Relaxed structures: HfGeZrTiO8

Biaxial strain was applied to HfGeZrTiO8 in the (001) plane. Positive strain is tensile. Indices refer to the conventional cell of the ordered crystal (I-4). The atoms and the rest of the lattice relaxed, so that the only stress is the imposed one.

HfGeZrTiO8 (I-4), relaxed in r2SCAN (VASP):
{"group": "I-4", "cell": {"a": 4.91, "c": 10.473}, "sites": [["Ge", "2a", 0, 0, 0], ["Hf", "2c", 0, 0.5, 0.25], ["O", "8g", 0.1804, 0.7802, 0.6664], ["O", "8g", 0.1812, 0.2536, 0.0854], ["Ti", "2d", 0, 0.5, 0.75], ["Zr", "2b", 0, 0, 0.5]]}

HfGeZrTiO8 (I-4), +0.8% biaxial strain in the (001) plane, relaxed in r2SCAN (VASP):
{"group": "I-4", "cell": {"a": 4.947, "c": 10.412}, "sites": [["Ge", "2a", 0, 0, 0], ["Hf", "2c", 0, 0.5, 0.25], ["O", "8g", 0.1792, 0.7804, 0.6665], ["O", "8g", 0.1796, 0.2544, 0.0853], ["Ti", "2d", 0, 0.5, 0.75], ["Zr", "2b", 0, 0, 0.5]]}

HfGeZrTiO8 (I-4), +0.8% biaxial strain in the (001) plane, relaxed in PBEsol (VASP):
{"group": "I-4", "cell": {"a": 4.938, "c": 10.352}, "sites": [["Ge", "2a", 0, 0, 0], ["Hf", "2c", 0, 0.5, 0.25], ["O", "8g", 0.1793, 0.7798, 0.6657], ["O", "8g", 0.1803, 0.2552, 0.0862], ["Ti", "2d", 0, 0.5, 0.75], ["Zr", "2b", 0, 0, 0.5]]}

HfGeZrTiO8 (I-4), +1.6% biaxial strain in the (001) plane, relaxed in r2SCAN (VASP):
{"group": "I-4", "cell": {"a": 4.987, "c": 10.351}, "sites": [["Ge", "2a", 0, 0, 0], ["Hf", "2c", 0, 0.5, 0.25], ["O", "8g", 0.1776, 0.2552, 0.0851], ["O", "8g", 0.1778, 0.7807, 0.6666], ["Ti", "2d", 0, 0.5, 0.75], ["Zr", "2b", 0, 0, 0.5]]}

HfGeZrTiO8 (I-4), +1.6% biaxial strain in the (001) plane, relaxed in PBEsol (VASP):
{"group": "I-4", "cell": {"a": 4.977, "c": 10.291}, "sites": [["Ge", "2a", 0, 0, 0], ["Hf", "2c", 0, 0.5, 0.25], ["O", "8g", 0.1779, 0.7801, 0.6658], ["O", "8g", 0.1784, 0.2561, 0.0861], ["Ti", "2d", 0, 0.5, 0.75], ["Zr", "2b", 0, 0, 0.5]]}

HfGeZrTiO8 (I-4), +2.4% biaxial strain in the (001) plane, relaxed in r2SCAN (VASP):
{"group": "I-4", "cell": {"a": 5.026, "c": 10.29}, "sites": [["Ge", "2a", 0, 0, 0], ["Hf", "2c", 0, 0.5, 0.25], ["O", "8g", 0.1753, 0.2562, 0.0851], ["O", "8g", 0.1761, 0.781, 0.6667], ["Ti", "2d", 0, 0.5, 0.75], ["Zr", "2b", 0, 0, 0.5]]}

HfGeZrTiO8 (I-4), +2.4% biaxial strain in the (001) plane, relaxed in PBEsol (VASP):
{"group": "I-4", "cell": {"a": 5.017, "c": 10.233}, "sites": [["Ge", "2a", 0, 0, 0], ["Hf", "2c", 0, 0.5, 0.25], ["O", "8g", 0.1763, 0.2571, 0.0859], ["O", "8g", 0.1763, 0.7803, 0.6659], ["Ti", "2d", 0, 0.5, 0.75], ["Zr", "2b", 0, 0, 0.5]]}

HfGeZrTiO8 (I-4), +2.4% biaxial strain in the (001) plane, other dimensions held, relaxed in r2SCAN (VASP):
{"group": "I-4", "cell": {"a": 5.026, "c": 10.472}, "sites": [["Ge", "2a", 0, 0, 0], ["Hf", "2c", 0, 0.5, 0.25], ["O", "8g", 0.1764, 0.2565, 0.0838], ["O", "8g", 0.1768, 0.7814, 0.6679], ["Ti", "2d", 0, 0.5, 0.75], ["Zr", "2b", 0, 0, 0.5]]}

HfGeZrTiO8 (I-4), +2.4% biaxial strain in the (001) plane, other dimensions held, relaxed in PBEsol (VASP):
{"group": "I-4", "cell": {"a": 5.017, "c": 10.415}, "sites": [["Ge", "2a", 0, 0, 0], ["Hf", "2c", 0, 0.5, 0.25], ["O", "8g", 0.1767, 0.7809, 0.6671], ["O", "8g", 0.1769, 0.2577, 0.0847], ["Ti", "2d", 0, 0.5, 0.75], ["Zr", "2b", 0, 0, 0.5]]}
